Computed properties of Au4O3 (I41/amd)

This crystal was derived from Cu4O3 (I41/amd) by replacing Cu by Au.

Method
Structure relaxed by r2SCAN in a DFT program. Relaxed separately: the hybrid HSE06, PBEsol and the machine-learned potential MACE-MPA-0.

Computing times, on virtual CPUs of a shared AMD EPYC server
Method | k-points | One run
r2SCAN | 7×7×7 | 1.8 min on 1 CPU
PBEsol | 7×7×7 | 78 s on 1 CPU
r2SCAN+D3(BJ)-ATM | 7×7×7 | 69 s on 1 CPU
HSE06 | 7×7×7 | 52 s on 16 CPUs
MACE-MPA-0 | n/a | under 1 s on 1 CPU
One run is the wall time to compute the 14-atom cell from scratch, at fixed geometry with those k-points, plus any analysis of its bands, orbitals and charges, which differs between methods.

A machine-learned potential finds that this structure, once disturbed, distorts and gains at least 12 meV per atom. HSE06 tends to make a metal's bands too wide and its moments too large, so a GGA is often nearer to measurement. The density of states is a broadened average over interpolated bands, and can be 20% or more from the value at the Fermi level itself.

Properties
Property | Method and value
Formation energy (eV/atom) | r2SCAN gives 0.058, HSE06 gives 0.269, PBEsol gives 0.113, MACE-MPA-0 gives −0.075
Volume per atom (Å³) | r2SCAN gives 16.48, HSE06 gives 16.47, PBEsol gives 16.15, MACE-MPA-0 gives 16.72
Density of states within 0.4 eV of E_F (states/eV per atom) | r2SCAN gives 0.33, HSE06 gives 0.22, PBEsol gives 0.35
Highest phonon at Γ (cm⁻¹) | r2SCAN gives 560, HSE06 gives 562, PBEsol gives 568, MACE-MPA-0 gives 538

It has no band gap in r2SCAN, and the states at the Fermi level are mainly Au d and O p. It has none in HSE06 either.

Stability
At 0 K, r2SCAN finds it unstable, with imaginary vibration at the zone centre (down to 250i cm⁻¹). In r2SCAN it is unstable against its elements.

Structure
Tetragonal, I41/amd (No. 141, origin choice 1), with a = 6.788 Å, c = 10.015 Å
O 4b (0, 0, 1/2), 8e (0, 0, 0.2376)
Au 8d (1/4, 0, 0.3750), 8c (0, 1/4, 0.1250)